Relaxed structures: TaMo5

Biaxial strain was applied to TaMo5 in the (001) plane. Positive strain is tensile. The atoms and the rest of the lattice relaxed, so that the only stress is the imposed one.

TaMo5 (Cmmm), relaxed in PBE (VASP):
{"group": "Cmmm", "cell": {"a": 4.509, "b": 13.497, "c": 3.186}, "sites": [["Mo", "2d", 0, 0, 0.5], ["Mo", "4i", 0, 0.1671, 0], ["Mo", "4j", 0, 0.3307, 0.5], ["Ta", "2b", 0, 0.5, 0]]}

TaMo5 (Cmmm), -1% biaxial strain in the (001) plane, relaxed in PBE (VASP):
{"group": "Cmmm", "cell": {"a": 4.464, "b": 13.362, "c": 3.208}, "sites": [["Mo", "2d", 0, 0, 0.5], ["Mo", "4i", 0, 0.1671, 0], ["Mo", "4j", 0, 0.3307, 0.5], ["Ta", "2b", 0, 0.5, 0]]}

TaMo5 (Cmmm), +1% biaxial strain in the (001) plane, relaxed in PBE (VASP):
{"group": "Cmmm", "cell": {"a": 4.554, "b": 13.632, "c": 3.165}, "sites": [["Mo", "2d", 0, 0, 0.5], ["Mo", "4i", 0, 0.1671, 0], ["Mo", "4j", 0, 0.3306, 0.5], ["Ta", "2b", 0, 0.5, 0]]}

TaMo5 (Cmmm), +2% biaxial strain in the (001) plane, relaxed in PBE (VASP):
{"group": "Cmmm", "cell": {"a": 4.599, "b": 13.767, "c": 3.145}, "sites": [["Mo", "2d", 0, 0, 0.5], ["Mo", "4i", 0, 0.1671, 0], ["Mo", "4j", 0, 0.3304, 0.5], ["Ta", "2b", 0, 0.5, 0]]}

TaMo5 (Cmmm), +2% biaxial strain in the (001) plane, other dimensions held, relaxed in PBE (VASP):
{"group": "Cmmm", "cell": {"a": 4.599, "b": 13.767, "c": 3.186}, "sites": [["Mo", "2d", 0, 0, 0.5], ["Mo", "4i", 0, 0.1671, 0], ["Mo", "4j", 0, 0.3305, 0.5], ["Ta", "2b", 0, 0.5, 0]]}
